Relaxed structures: GaAlO3

Biaxial strain was applied to GaAlO3 in the (0001) plane. Positive strain is tensile. The atoms and the rest of the lattice relaxed, so that the only stress is the imposed one.

GaAlO3 (R32), -2% biaxial strain in the (0001) plane, relaxed in PBEsol (Quantum ESPRESSO):
{"group": "R32", "cell": {"a": 4.798, "c": 13.41}, "sites": [["Al", "6c", 0, 0, 0.102], ["Ga", "6c", 0, 0, 0.3968], ["O", "9d", 0, 0.7053, 0], ["O", "9e", 0, 0.3172, 0.5]]}

GaAlO3 (R32), -1% biaxial strain in the (0001) plane, relaxed in PBEsol (Quantum ESPRESSO):
{"group": "R32", "cell": {"a": 4.847, "c": 13.321}, "sites": [["Al", "6c", 0, 0, 0.1026], ["Ga", "6c", 0, 0, 0.3961], ["O", "9d", 0, 0.7059, 0], ["O", "9e", 0, 0.3166, 0.5]]}

GaAlO3 (R32), +2% biaxial strain in the (0001) plane, relaxed in PBEsol (Quantum ESPRESSO):
{"group": "R32", "cell": {"a": 4.994, "c": 13.066}, "sites": [["Al", "6c", 0, 0, 0.1043], ["Ga", "6c", 0, 0, 0.3941], ["O", "9d", 0, 0.7072, 0], ["O", "9e", 0, 0.3153, 0.5]]}

GaAlO3 (R32), +2% biaxial strain in the (0001) plane, other dimensions held, relaxed in PBEsol (Quantum ESPRESSO):
{"group": "R32", "cell": {"a": 4.994, "c": 13.235}, "sites": [["Al", "6c", 0, 0, 0.1038], ["Ga", "6c", 0, 0, 0.3946], ["O", "9d", 0, 0.707, 0], ["O", "9e", 0, 0.3154, 0.5]]}
